Relaxed structures: Ti3CN2

The amount of B in Ti3CN2 was varied, by putting it in place of one N atom in cells of 54, 24 and 12 atoms. In each cell the atoms and the lattice relaxed.

Ti3CN2 (P-3m1), relaxed in revPBE (GPAW):
{"group": "P-3m1", "cell": {"a": 3.041, "c": 7.45}, "sites": [["C", "1a", 0, 0, 0], ["N", "2d", "1/3", "2/3", 0.3373], ["Ti", "1b", 0, 0, 0.5], ["Ti", "2d", "1/3", "2/3", 0.8351]]}

Ti3CN2 (P-3m1), relaxed in LAK (VASP):
{"group": "P-3m1", "cell": {"a": 3.045, "c": 7.461}, "sites": [["C", "1a", 0, 0, 0], ["N", "2d", "1/3", "2/3", 0.3376], ["Ti", "1b", 0, 0, 0.5], ["Ti", "2d", "1/3", "2/3", 0.8357]]}

B substituting for N in Ti3CN2 (P-3m1), 5.56% B, relaxed in r2SCAN (our DFT code):
{"group": "R3m", "cell": {"a": 9.063, "c": 22.212}, "sites": [["B", "3a", 0, 0, 0.6672], ["C", "9b", 0.1102, 0.5551, 0.2218], ["C", "9b", 0.1104, 0.2208, 0.2219], ["C", "9b", 0.111, 0.222, 0.8889], ["N", "3a", 0, 0, 0.0014], ["N", "3a", 0, 0, 0.335], ["N", "9b", 0.2203, 0.1101, 0.11], ["N", "9b", 0.2217, 0.4434, 0.4434], ["N", "9b", 0.222, 0.111, 0.4431], ["N", "18c", 0.0017, 0.3334, 0.0015], ["Ti", "3a", 0, 0, 0.1677], ["Ti", "3a", 0, 0, 0.501], ["Ti", "3a", 0, 0, 0.8339], ["Ti", "9b", 0.1109, 0.2217, 0.7221], ["Ti", "9b", 0.111, 0.222, 0.389], ["Ti", "9b", 0.111, 0.222, 0.0555], ["Ti", "9b", 0.2206, 0.4412, 0.2771], ["Ti", "9b", 0.2222, 0.4443, 0.9439], ["Ti", "9b", 0.2222, 0.4443, 0.6104], ["Ti", "18c", 0.0001, 0.3331, 0.5006]]}

B substituting for N in Ti3CN2 (P-3m1), 5.56% B, relaxed in PBE (our DFT code):
{"group": "R3m", "cell": {"a": 9.088, "c": 22.269}, "sites": [["B", "3a", 0, 0, 0.0004], ["C", "9b", 0.1104, 0.5552, 0.5553], ["C", "9b", 0.1104, 0.2209, 0.5552], ["C", "9b", 0.111, 0.222, 0.2222], ["N", "3a", 0, 0, 0.3346], ["N", "3a", 0, 0, 0.6682], ["N", "9b", 0.2204, 0.1102, 0.4435], ["N", "9b", 0.2217, 0.4435, 0.7769], ["N", "9b", 0.2221, 0.111, 0.7765], ["N", "18c", 0.0015, 0.3333, 0.3347], ["Ti", "3a", 0, 0, 0.1672], ["Ti", "3a", 0, 0, 0.501], ["Ti", "3a", 0, 0, 0.8342], ["Ti", "9b", 0.1109, 0.5554, 0.7223], ["Ti", "9b", 0.111, 0.2221, 0.7223], ["Ti", "9b", 0.1111, 0.2222, 0.3888], ["Ti", "9b", 0.2204, 0.4408, 0.6104], ["Ti", "9b", 0.2221, 0.4442, 0.2773], ["Ti", "9b", 0.2221, 0.4443, 0.9438], ["Ti", "18c", 0.0002, 0.3332, 0.8339]]}

B substituting for N in Ti3CN2 (P-3m1), 12.5% B, relaxed in r2SCAN (our DFT code):
{"group": "P3m1", "cell": {"a": 6.06, "c": 7.418}, "sites": [["B", "1a", 0, 0, 0.6647], ["C", "1c", "2/3", "1/3", 0.0026], ["C", "3d", 0.1673, 0.3346, 0.0014], ["N", "1b", "1/3", "2/3", 0.334], ["N", "3d", 0.3351, 0.1676, 0.3366], ["N", "3d", 0.5001, 0.0003, 0.6617], ["Ti", "1a", 0, 0, 0.163], ["Ti", "1b", "1/3", "2/3", 0.8364], ["Ti", "1c", "2/3", "1/3", 0.5], ["Ti", "3d", 0.0005, 0.5003, 0.1642], ["Ti", "3d", 0.1669, 0.3339, 0.5006], ["Ti", "3d", 0.3375, 0.1688, 0.8353]]}

B substituting for N in Ti3CN2 (P-3m1), 12.5% B, relaxed in PBE (our DFT code):
{"group": "P3m1", "cell": {"a": 6.076, "c": 7.437}, "sites": [["B", "1a", 0, 0, 0.665], ["C", "1c", "2/3", "1/3", 0.0024], ["C", "3d", 0.1672, 0.3344, 0.0012], ["N", "1b", "1/3", "2/3", 0.3338], ["N", "3d", 0.3349, 0.1675, 0.3363], ["N", "3d", 0.5001, 0.0002, 0.6621], ["Ti", "1a", 0, 0, 0.1631], ["Ti", "1b", "1/3", "2/3", 0.8362], ["Ti", "1c", "2/3", "1/3", 0.5002], ["Ti", "3d", 0.0005, 0.5003, 0.1645], ["Ti", "3d", 0.1673, 0.3346, 0.5001], ["Ti", "3d", 0.338, 0.169, 0.8355]]}

B substituting for N in Ti3CN2 (P-3m1), 25% B, relaxed in r2SCAN (our DFT code):
12
Lattice="1.5172 -2.6278 0 1.5172 2.6278 0 0 0 15.042" pbc="T T T"
Ti 1.517 -0.876 1.157
N 1.517 0.876 2.411
Ti 0 0 3.653
B 1.517 -0.876 5
Ti 1.517 0.876 6.382
C 0 0 7.635
Ti 1.517 -0.876 8.839
N 1.517 0.876 10.108
Ti 0 0 11.337
N 1.517 -0.876 12.501
Ti 1.517 0.876 13.754
C 0 0 14.996

B substituting for N in Ti3CN2 (P-3m1), 25% B, relaxed in PBE (our DFT code):
12
Lattice="1.52 -2.6328 0 1.52 2.6328 0 0 0 15.0947" pbc="T T T"
Ti 1.52 -0.878 1.156
N 1.52 0.878 2.423
Ti 0 0 3.655
B 1.52 -0.878 5.02
Ti 1.52 0.878 6.414
C 0 0 7.657
Ti 1.52 -0.878 8.876
N 1.52 0.878 10.14
Ti 0 0 11.377
N 1.52 -0.878 12.548
Ti 1.52 0.878 13.8
C 0 0 15.048

B substituting for N in Ti3CN2 (P-3m1), 25% B, relaxed in revPBE (GPAW):
12
Lattice="1.5285 -2.6475 0 1.5285 2.6475 0 0 0 15.1889" pbc="T T T"
Ti 1.529 -0.883 1.164
N 1.529 0.883 2.437
Ti 0 0 3.68
B 1.529 -0.883 5.052
Ti 1.529 0.883 6.453
C 0 0 7.706
Ti 1.529 -0.883 8.928
N 1.529 0.883 10.205
Ti 0 0 11.444
N 1.529 -0.883 12.626
Ti 1.529 0.883 13.892
C 0 0 15.141
